Relaxed structures: VSn3S8

A uniaxial stress strained VSn3S8 along [010]. Positive strain is tensile. Indices refer to the conventional cell of the ordered crystal (P2/m). On the hexagonal axes of the simpler crystal in which V and Sn aren't told apart, [010] is of the type <11-20>. The atoms and the rest of the lattice relaxed, so that the only stress is the imposed one.

VSn3S8 (P2/m), -0.8% uniaxial strain along [010], spin-polarized, relaxed in PBE+D3(BJ) (VASP):
{"group": "P2/m", "cell": {"a": 6.312, "b": 3.539, "c": 11.287, "beta": 90.36}, "sites": [["S", "2m", 0.3335, 0, 0.633], ["S", "2m", 0.3528, 0, 0.1203], ["S", "2n", 0.1666, 0.5, 0.3663], ["S", "2n", 0.1962, 0.5, 0.8762], ["Sn", "1a", 0, 0, 0], ["Sn", "1c", 0, 0, 0.5], ["Sn", "1h", 0.5, 0.5, 0.5], ["V", "1e", 0.5, 0.5, 0]]}

VSn3S8 (P2/m), -1.6% uniaxial strain along [010], spin-polarized, relaxed in PBE+D3(BJ) (VASP):
{"group": "P2/m", "cell": {"a": 6.321, "b": 3.51, "c": 11.322, "beta": 90.52}, "sites": [["S", "2m", 0.3336, 0, 0.633], ["S", "2m", 0.353, 0, 0.1204], ["S", "2n", 0.1664, 0.5, 0.3664], ["S", "2n", 0.196, 0.5, 0.8761], ["Sn", "1a", 0, 0, 0], ["Sn", "1c", 0, 0, 0.5], ["Sn", "1h", 0.5, 0.5, 0.5], ["V", "1e", 0.5, 0.5, 0]]}

VSn3S8 (P2/m), -2.4% uniaxial strain along [010], spin-polarized, relaxed in PBE+D3(BJ) (VASP):
{"group": "P2/m", "cell": {"a": 6.331, "b": 3.482, "c": 11.357, "beta": 90.69}, "sites": [["S", "2m", 0.3337, 0, 0.6329], ["S", "2m", 0.3532, 0, 0.1204], ["S", "2n", 0.1663, 0.5, 0.3664], ["S", "2n", 0.1959, 0.5, 0.876], ["Sn", "1a", 0, 0, 0], ["Sn", "1c", 0, 0, 0.5], ["Sn", "1h", 0.5, 0.5, 0.5], ["V", "1e", 0.5, 0.5, 0]]}

VSn3S8 (P2/m), -2.4% uniaxial strain along [010], other dimensions held, spin-polarized, relaxed in PBE+D3(BJ) (VASP):
{"group": "P2/m", "cell": {"a": 6.302, "b": 3.482, "c": 11.247, "beta": 90.2}, "sites": [["S", "2m", 0.3322, 0, 0.6342], ["S", "2m", 0.3517, 0, 0.1217], ["S", "2n", 0.1679, 0.5, 0.365], ["S", "2n", 0.1973, 0.5, 0.8748], ["Sn", "1a", 0, 0, 0], ["Sn", "1c", 0, 0, 0.5], ["Sn", "1h", 0.5, 0.5, 0.5], ["V", "1e", 0.5, 0.5, 0]]}
